Relaxed structures: MgZnO2

Hydrostatic pressure was applied to MgZnO2. The atoms and the lattice relaxed at each pressure.

MgZnO2 (P63mc), relaxed in r2SCAN (VASP):
{"group": "P6_3mc", "cell": {"a": 3.237, "c": 10.434}, "sites": [["Mg", "2b", "1/3", "2/3", 0.971], ["O", "2a", 0, 0, 0.0284], ["O", "2b", "1/3", "2/3", 0.7823], ["Zn", "2a", 0, 0, 0.2183]]}

MgZnO2 (P63mc), relaxed in vdW-DF-C09 (SIESTA):
{"group": "P6_3mc", "cell": {"a": 3.256, "c": 10.449}, "sites": [["Mg", "2b", "1/3", "2/3", 0.9715], ["O", "2a", 0, 0, 0.0288], ["O", "2b", "1/3", "2/3", 0.781], ["Zn", "2a", 0, 0, 0.2187]]}

MgZnO2 (P63mc), at 3 GPa, relaxed in r2SCAN (VASP):
{"group": "P6_3mc", "cell": {"a": 3.216, "c": 10.356}, "sites": [["Mg", "2b", "1/3", "2/3", 0.971], ["O", "2a", 0, 0, 0.0282], ["O", "2b", "1/3", "2/3", 0.7822], ["Zn", "2a", 0, 0, 0.2185]]}

MgZnO2 (P63mc), at 3 GPa, relaxed in PBEsol (VASP):
{"group": "P6_3mc", "cell": {"a": 3.22, "c": 10.347}, "sites": [["Mg", "2b", "1/3", "2/3", 0.9713], ["O", "2a", 0, 0, 0.0285], ["O", "2b", "1/3", "2/3", 0.7817], ["Zn", "2a", 0, 0, 0.2184]]}

MgZnO2 (P63mc), at 3 GPa, relaxed in vdW-DF-C09 (SIESTA):
{"group": "P6_3mc", "cell": {"a": 3.236, "c": 10.368}, "sites": [["Mg", "2b", "1/3", "2/3", 0.9715], ["O", "2a", 0, 0, 0.0286], ["O", "2b", "1/3", "2/3", 0.7811], ["Zn", "2a", 0, 0, 0.2188]]}

MgZnO2 (P63mc), at 6 GPa, relaxed in r2SCAN (VASP):
{"group": "P6_3mc", "cell": {"a": 3.196, "c": 10.288}, "sites": [["Mg", "2b", "1/3", "2/3", 0.971], ["O", "2a", 0, 0, 0.0281], ["O", "2b", "1/3", "2/3", 0.7823], ["Zn", "2a", 0, 0, 0.2186]]}

MgZnO2 (P63mc), at 6 GPa, relaxed in PBEsol (VASP):
{"group": "P6_3mc", "cell": {"a": 3.2, "c": 10.274}, "sites": [["Mg", "2b", "1/3", "2/3", 0.9714], ["O", "2a", 0, 0, 0.0283], ["O", "2b", "1/3", "2/3", 0.7818], ["Zn", "2a", 0, 0, 0.2185]]}

MgZnO2 (P63mc), at 6 GPa, relaxed in vdW-DF-C09 (SIESTA):
{"group": "P6_3mc", "cell": {"a": 3.218, "c": 10.277}, "sites": [["Mg", "2b", "1/3", "2/3", 0.9717], ["O", "2a", 0, 0, 0.0281], ["O", "2b", "1/3", "2/3", 0.781], ["Zn", "2a", 0, 0, 0.2191]]}

MgZnO2 (P63mc), at 9 GPa, relaxed in r2SCAN (VASP):
{"group": "P6_3mc", "cell": {"a": 3.178, "c": 10.224}, "sites": [["Mg", "2b", "1/3", "2/3", 0.9711], ["O", "2a", 0, 0, 0.028], ["O", "2b", "1/3", "2/3", 0.7824], ["Zn", "2a", 0, 0, 0.2186]]}

MgZnO2 (P63mc), at 9 GPa, relaxed in PBEsol (VASP):
{"group": "P6_3mc", "cell": {"a": 3.182, "c": 10.205}, "sites": [["Mg", "2b", "1/3", "2/3", 0.9715], ["O", "2a", 0, 0, 0.0281], ["O", "2b", "1/3", "2/3", 0.7818], ["Zn", "2a", 0, 0, 0.2185]]}

MgZnO2 (P63mc), at 9 GPa, relaxed in vdW-DF-C09 (SIESTA):
{"group": "P6_3mc", "cell": {"a": 3.195, "c": 10.218}, "sites": [["Mg", "2b", "1/3", "2/3", 0.9718], ["O", "2a", 0, 0, 0.0281], ["O", "2b", "1/3", "2/3", 0.7813], ["Zn", "2a", 0, 0, 0.2189]]}
